Relaxed structures: Fe3O4

In Fe3O4, every O atom was replaced by N or S. Each began in the structure of Fe3O4, and the atoms and the lattice relaxed within its symmetry.

Fe3N4 (Fd-3m), spin-polarized, relaxed in PBEsol:
{"group": "Fd-3m", "origin": 2, "cell": {"a": 7.841}, "sites": [["Fe", "8b", 0.125, 0.125, 0.625], ["Fe", "16c", 0, 0, 0], ["N", "32e", 0.004, 0.004, 0.246]]}

Fe3S4 (F-43m), spin-polarized, relaxed in PBEsol:
{"group": "F-43m", "cell": {"a": 9.238}, "sites": [["Fe", "4a", 0, 0, 0], ["Fe", "4d", 0.25, 0.25, 0.75], ["Fe", "16e", 0.1409, 0.1409, 0.3591], ["S", "16e", 0.1161, 0.1161, 0.6161], ["S", "16e", 0.1253, 0.1253, 0.1253]]}
